Computed properties of Mg2Pb3GeSn2S8 (C2/m)

Mg2Pb3GeSn2S8 was derived from MgPb2SnSe4 (Cmmm; itself made from PbSe by substitution) by replacing 25% of the Pb by Ge in an ordered pattern, then replacing Se by S.

How was it computed?
Structure relaxed by HSE06 in the program VASP. Relaxed separately: r2SCAN (VASP) and the machine-learned potential PET-MAD-S 1.6.

Computing times, on virtual CPUs of a shared Intel Xeon server
Method | k-points | One run
HSE06 (VASP) | 2×2×2 | 8.7 min on 12 CPUs
r2SCAN (VASP) | 5×5×5 | 4.3 min on 12 CPUs
PET-MAD-S 1.6 | n/a | under 1 s on 1 CPU
One run is the wall time to compute the 16-atom cell from scratch, at fixed geometry with those k-points, plus any analysis of its bands, orbitals and charges, which differs between methods. Semilocal runs correct the energies, forces and stresses of HSE06 (VASP) for a coarse k-mesh, and a single run's time leaves them out.

A machine-learned potential finds that this structure, once disturbed, distorts and gains at least 8 meV per atom. Spin-orbit coupling is left out of the properties listed below, though the crystal holds Pb. The formation energy's elemental references include the S8 molecule. The HSE06 k-mesh is coarse, which can put its gap about 0.05 eV off.

Where are the atoms?
The crystal is monoclinic (C2/m). Its primitive cell in extended XYZ format, in Å:
16
Lattice="4.0177 -5.6757 4.0187 4.0629 5.7078 4.0187 -4.0629 -5.7078 4.0187" pbc="T T T"
Mg 0 0 0
Mg 0 0 4.019
S 0.062 -2.71 3.946
S 4.125 2.998 4.091
S 2.176 -5.683 6.028
S 2.15 -5.586 10.047
S 1.867 -0.09 2.009
S 1.842 0.007 6.028
S 3.956 -2.966 8.11
S -0.107 -8.674 7.965
Sn -0.023 -5.692 4.019
Sn 4.04 0.016 4.019
Ge 2.009 -2.838 2.009
Pb 2.009 -2.838 6.028
Pb 2.031 2.854 2.009
Pb -2.031 -2.854 2.009

What does the calculation predict?
Property | HSE06 | r2SCAN | PET-MAD-S 1.6
Band gap (eV) | 0.39 | 0.21 | n/a
Formation energy (eV/atom) | −0.612 | −0.707 | −0.746
Volume per atom (Å³) | 23.10 | 23.20 | 23.35
Bulk modulus (GPa) | n/a | n/a | 60

In HSE06 the valence edge is mainly S p and Pb s.

What is known of its stability?
At 0 K, PET-MAD-S 1.6 finds it unstable, with imaginary vibration at the zone centre (down to 102i cm⁻¹).